Relaxed structures: In2GaN2As

Films of In2GaN2As with (010) faces were cut to different thicknesses. Each has the bulk's composition, and bare surfaces. Indices refer to the conventional cell of the ordered crystal (Imm2). The in-plane lattice was held at the bulk's, and all atoms relaxed.

The (010) surface of In2GaN2As (Imm2), 3.7 Å film, relaxed in PBEsol:
12
Lattice="15.9318 0 0 0 3.5252 0 0 0 14.8697" pbc="T T F"
As 1.359 0 4.215
In 2.677 1.763 5.544
Ga 15.479 0 5.855
N 14.857 1.763 6.348
N 4.27 1.763 6.791
In 5.169 0 7.364
In 13.135 1.763 7.505
N 12.236 0 8.078
N 6.891 0 8.522
Ga 7.514 1.763 9.015
In 10.643 0 9.326
As 9.325 1.763 10.654

The (010) surface of In2GaN2As (Imm2), 5.6 Å film, relaxed in PBEsol:
18
Lattice="15.9318 0 0 0 3.5252 0 0 0 16.7395" pbc="T T F"
As 0.919 0.001 6.02
N 6.556 0.001 6.578
N 12.404 0.001 6.572
In 2.674 1.763 6.708
Ga 7.33 1.763 6.71
In 13.492 1.763 6.721
In 5.3 0.001 8.37
In 11.206 0.001 8.37
Ga 15.911 0.001 8.37
N 4.037 1.763 8.37
As 9.224 1.763 8.37
N 14.942 1.763 8.37
In 2.674 1.763 10.031
Ga 7.33 1.763 10.03
In 13.492 1.763 10.019
N 6.556 0.001 10.162
N 12.404 0.001 10.168
As 0.919 0.001 10.719

The (010) surface of In2GaN2As (Imm2), 7.5 Å film, relaxed in PBEsol:
24
Lattice="15.9318 0 0 0 3.5252 0 0 0 18.6092" pbc="T T F"
As 0.591 0.001 6.442
N 6.404 0.001 6.402
Ga 7.164 1.763 6.431
N 12.831 0.001 6.578
In 13.916 1.763 6.837
In 2.339 1.764 7.295
As 9.288 1.763 7.752
In 11.229 0.001 7.901
In 5.251 0.001 8.255
N 4.007 1.763 8.562
Ga 15.75 0.001 8.864
N 14.786 1.763 8.868
N 6.82 0.001 9.741
Ga 7.784 1.763 9.745
N 11.973 0.001 10.047
In 13.217 1.763 10.355
In 3.263 1.763 10.708
As 1.322 0.001 10.857
In 10.304 0.001 11.314
In 5.95 0.001 11.772
N 4.865 1.763 12.031
Ga 15.13 0.001 12.178
As 8.557 1.763 12.167
N 14.37 1.763 12.207
